Relaxed structures: PbClI

In PbClI, a fraction x of the Pb atoms was replaced by Sn. Every composition used one cell of 12 atoms with 4 of these sites, and the atoms and the lattice relaxed.

PbClI (P-1), relaxed in r2SCAN+rVV10 (our DFT code):
{"group": "P-1", "cell": {"a": 4.551, "b": 6.248, "c": 8.128, "alpha": 78.78, "beta": 89.99, "gamma": 68.65}, "sites": [["Cl", "2i", 0.3696, 0.2606, 0.574], ["I", "2i", 0.1114, 0.777, 0.8328], ["Pb", "2i", 0.2128, 0.5744, 0.2597]]}

PbClI (started in P-1), relaxed in rVV10 (our DFT code) (doubtful: it relaxed to a cell whose proportions differ from the given one's by over 8%):
{"group": "C2/m", "cell": {"a": 11.732, "b": 4.608, "c": 8.167, "beta": 102.3}, "sites": [["Cl", "4i", 0.1272, 0.5, 0.4209], ["I", "4i", 0.1091, 0, 0.8341], ["Pb", "4i", 0.2131, 0, 0.2582]]}

PbClI (P-1), relaxed in LDA (VASP):
{"group": "P-1", "cell": {"a": 4.491, "b": 6.047, "c": 7.985, "alpha": 78.48, "beta": 90.0, "gamma": 68.21}, "sites": [["Cl", "2i", 0.372, 0.2558, 0.5746], ["I", "2i", 0.1104, 0.7791, 0.8318], ["Pb", "2i", 0.2072, 0.5856, 0.2576]]}

SnPb3Cl4I4 (P1), relaxed in rVV10 (our DFT code) (doubtful: it relaxed to a cell whose proportions differ from the given one's by over 8%):
12
Lattice="5.8845 2.2836 -0.0887 -5.883 6.8468 0.0814 4.2976 -2.2883 7.9209" pbc="T T T"
I 4.325 2.273 1.249
I -1.547 4.563 1.355
Pb 2.088 4.551 2.017
Sn 2.17 0.009 2.11
Cl 0.854 6.894 3.34
Cl 0.834 2.228 3.351
Cl 3.476 0.011 4.498
Cl 3.463 4.55 4.555
Pb 2.164 2.299 5.907
Pb 2.183 6.827 5.895
I 5.83 2.273 6.577
I -0.045 4.574 6.628

SnPb3Cl4I4 (P1), relaxed in LDA (VASP):
12
Lattice="5.6263 2.2233 -0.1051 -5.6253 6.6672 0.0993 4.0833 -2.2271 7.7262" pbc="T T T"
I 4.116 2.204 1.231
I -1.505 4.455 1.349
Sn 1.99 0.009 2.041
Pb 1.93 4.431 1.962
Cl 0.782 2.173 3.306
Cl 0.806 6.712 3.299
Cl 3.305 0.011 4.349
Cl 3.3 4.431 4.407
Pb 2.118 2.234 5.768
Pb 2.141 6.653 5.759
I 5.568 2.211 6.392
I -0.046 4.456 6.459

SnPbCl2I2 (P-1), relaxed in LDA (VASP):
{"group": "P-1", "cell": {"a": 6.048, "b": 8.693, "c": 9.021, "alpha": 62.06, "beta": 71.03, "gamma": 70.75}, "sites": [["Cl", "2i", 0.0303, 0.6479, 0.5649], ["Cl", "2i", 0.4888, 0.8453, 0.4268], ["I", "2i", 0.0022, 0.1054, 0.1726], ["I", "2i", 0.4958, 0.3903, 0.8329], ["Pb", "2i", 0.4345, 0.2254, 0.2542], ["Sn", "2i", 0.0587, 0.274, 0.7349]]}

Sn3PbCl4I4 (P1), relaxed in rVV10 (our DFT code) (doubtful: it relaxed to a cell whose proportions differ from the given one's by over 8%):
12
Lattice="5.9195 2.2465 -0.0676 -5.9185 6.7368 0.0606 4.3522 -2.2514 7.9355" pbc="T T T"
I 4.39 2.255 1.298
I -1.535 4.472 1.345
Pb 2.164 -0.013 1.996
Sn 2.267 4.5 2.094
Cl 0.87 2.274 3.425
Cl 0.848 6.702 3.425
Cl 3.496 4.506 4.507
Cl 3.473 -0.017 4.584
Sn 2.132 2.215 5.842
Sn 2.129 6.763 5.834
I 5.911 2.256 6.563
I -0.025 4.479 6.658

Sn3PbCl4I4 (P1), relaxed in LDA (VASP):
12
Lattice="5.6502 2.1814 -0.0855 -5.6501 6.5439 0.0806 4.1268 -2.1854 7.7383" pbc="T T T"
I 4.162 2.199 1.272
I -1.493 4.339 1.343
Pb 1.979 -0.013 1.939
Sn 2.059 4.372 2.028
Cl 0.817 2.212 3.385
Cl 0.793 6.508 3.383
Cl 3.306 -0.015 4.423
Cl 3.321 4.376 4.355
Sn 2.102 2.157 5.714
Sn 2.094 6.563 5.709
I 5.644 2.191 6.371
I -0.025 4.349 6.481

SnClI (C2/m), relaxed in r2SCAN+rVV10 (our DFT code):
{"group": "C2/m", "cell": {"a": 11.889, "b": 4.362, "c": 8.248, "beta": 101.18}, "sites": [["Cl", "4i", 0.1339, 0.5, 0.4425], ["I", "4i", 0.1115, 0, 0.827], ["Sn", "4i", 0.2289, 0, 0.2692]]}

SnClI (started in C2/m), relaxed in rVV10 (our DFT code) (doubtful: it relaxed to a cell whose proportions differ from the given one's by over 8%):
{"group": "P-1", "cell": {"a": 4.457, "b": 6.343, "c": 8.145, "alpha": 100.84, "beta": 90.01, "gamma": 110.56}, "sites": [["Cl", "2i", 0.3699, 0.7398, 0.5698], ["I", "2i", 0.1079, 0.2155, 0.832], ["Sn", "2i", 0.2256, 0.4512, 0.2641]]}

SnClI (started in C2/m), relaxed in LDA (VASP):
{"group": "P-1", "cell": {"a": 4.323, "b": 6.064, "c": 7.962, "alpha": 100.95, "beta": 90.01, "gamma": 110.87}, "sites": [["Cl", "2i", 0.3694, 0.7389, 0.5643], ["I", "2i", 0.1099, 0.2195, 0.8292], ["Sn", "2i", 0.217, 0.4341, 0.2623]]}
